Orthorhombic Bi2VO5 from first principles

The starting structure is that of Bi2TiO5 (Cmc21), with Ti replaced by V.

Method
VASP relaxed the atoms and the lattice in PBE+U, with PBE PAW potentials (O, V_pv, Bi), a 520 eV cutoff, Gaussian smearing of 0.05 eV, U = 3.25 eV on V d and 4×4×4 k-points along the computed cell's own vectors. r2SCAN was run once at that geometry, with no U, from the same starting spins. The spins are collinear and spin–orbit coupling is left out, so no moment has an orbital part. An atom's moment is the part within a sphere round it, so the atoms' moments needn't add up to the cell's. In a test, such moments on V to Ni lay typically 0.2 to 0.4 μB from measured ordered moments. In a test, a search of spin orders like the one below ended with antiparallel spins for three in four known antiferromagnets, and with parallel ones for seven in eight ferromagnets.

Computing times, on virtual CPUs of a shared server
Method | k-points | Work | Runs | Total CPU time
PBE+U (VASP) | 4×4×4 | 1 cell of 16 atoms, relaxed | 16 | 2.8 h
r2SCAN (VASP) | 4×4×4 | 1 cell of 16 atoms, fixed geometry | 1 | 52 min
A total includes any relaxation, mostly from another method's geometry, and further runs for band edges, spin states, other properties or references, whose cells and meshes can differ.

The PBE+U formation energy is against the pure elements, each relaxed by the same method but with no U on V. It includes the fitted corrections of Wang et al. (2021) that the Materials Project uses: −0.687 eV for each O and −1.700 eV for each V. In a test on known compounds, such values lay typically 0.05 eV per atom from measured enthalpies, and over 0.18 in one case of ten. It doesn't show whether the crystal is stable against other compounds.

Results
Property | Method and value
Net spin moment of the 16-atom cell | PBE+U gives 0.00 μB, r2SCAN gives 0.01 μB
Formation energy | PBE+U gives −1.958 eV/atom
Volume | PBE+U gives 16.04 Å³ per atom

In PBE+U the state given has antiparallel spins that cancel, and a gap at the computed k-points. Its spins started with sizes of 3 μB on V. The crystal was first relaxed from a start with parallel spins, and one other pattern of signs was then tried at that geometry. That lay 19 meV per atom of V below the first state, so it was relaxed in its turn and is the one given. The first had parallel spins, with a net moment of 2.00 μB for this cell. An order that wasn't tried may lie lower. The relaxation kept the symmetry of the atoms and their starting spins. Any distortions of under 0.02 Å were then averaged out.

Structure
The crystal is orthorhombic (Cmc21). Its 16-atom cell in JSON:
{"lattice_angstrom": [[7.9201, -2.8655, 0.0], [7.9201, 2.8655, 0.0], [0.0, 0.0, 5.6558]], "species": ["O", "O", "O", "O", "O", "O", "O", "O", "O", "O", "V", "V", "Bi", "Bi", "Bi", "Bi"], "fractional": [[0.4535, 0.7304, 0.85], [0.7304, 0.4535, 0.35], [0.7742, 0.725, 0.0028], [0.725, 0.7742, 0.5028], [0.2258, 0.275, 0.5028], [0.275, 0.2258, 0.0028], [0.2696, 0.5465, 0.85], [0.5465, 0.2696, 0.35], [0.9393, 0.0607, 0.9804], [0.0607, 0.9393, 0.4804], [0.1933, 0.8067, 0.7742], [0.8067, 0.1933, 0.2742], [0.8757, 0.4639, 0.7156], [0.4639, 0.8757, 0.2156], [0.5361, 0.1243, 0.7156], [0.1243, 0.5361, 0.2156]]}

Spin moments in μB, in the same order of atoms:
PBE+U: −0.02 0.02 0.00 0.00 0.00 0.00 −0.02 0.02 0.01 −0.01 0.94 −0.94 −0.01 0.01 −0.01 0.01
r2SCAN: 0.01 −0.02 0.00 0.00 0.00 0.00 0.01 −0.02 −0.02 0.01 −0.86 0.87 0.01 −0.01 0.01 −0.01